Computed properties of Mg3HgS3Se (Cm)

This crystal was modelled from Zn4S3Se (Cm; itself made from ZnS by substitution) by replacing Zn by Cd, then replacing 75% of the Cd by Mg in an ordered pattern, then replacing Cd by Hg.

How was it computed?
r2SCAN: meta-GGA DFT (our DFT code), gave the structure
HSE06: hybrid DFT (our DFT code), relaxed for itself
PBEsol: plane-wave DFT (our DFT code), relaxed for itself

Computing times, on virtual CPUs of a shared AMD EPYC server
Method | k-points | One run
r2SCAN (our DFT code) | 9×6×9 | 3.4 min on 1 CPU
r2SCAN (VASP) | 9×6×9 | not given
PBEsol (our DFT code) | 9×6×9 | 2.4 min on 1 CPU
r2SCAN+SOC (our DFT code) | 9×6×9 | 98 s on 6 CPUs
DD-r2SCANH (VASP) | 5×3×5 | not given
HSE06 (our DFT code) | 9×6×9 | 77 s on 12 CPUs
One run is the wall time to compute the 8-atom cell from scratch, at fixed geometry with those k-points, plus any analysis of its bands, orbitals and charges, which differs between methods. One run of DD-r2SCANH (VASP) leaves out the run for its permittivity.

Spin-orbit coupling is left out of the properties listed below, though the crystal holds Hg. The formation energy's elemental references include the S8 molecule.

What does the calculation predict?
Band gap (eV): r2SCAN gives 1.96, HSE06 gives 2.52, PBEsol gives 1.49
Formation energy (eV/atom): r2SCAN gives −1.262, HSE06 gives −1.209, PBEsol gives −1.071
Volume per atom (Å³): r2SCAN gives 24.35, HSE06 gives 24.35, PBEsol gives 24.07
Bulk modulus (GPa): PBEsol gives 55
Harmonic-mean electron mass (m_e): r2SCAN gives 0.216, HSE06 gives 0.212, PBEsol gives 0.178

In r2SCAN the gap is direct; the valence edge is mainly S p and Se p. The hybrid DD-r2SCANH in the program VASP disagrees on the band gap, giving 3.17 eV.

What is known of its stability?
At 0 K, r2SCAN finds no imaginary vibration at the zone centre.

Where are the atoms?
The crystal is monoclinic (Cm). Its primitive cell in fractional coordinates:
a, b, c = 4.12, 7.085, 7.842 Å; α, β, γ = 62.93°, 105.23°, 90°
S 0.9403 0.3929 0.8806
S 0.682 0.9733 0.3641
S 0.4433 0.8889 0.8867
Mg 0.994 0.6723 0.9879
Mg 0.7562 0.5846 0.5124
Mg 0.4969 0.17 0.9938
Hg 0.2509 0.0757 0.5017
Se 0.1864 0.4922 0.3728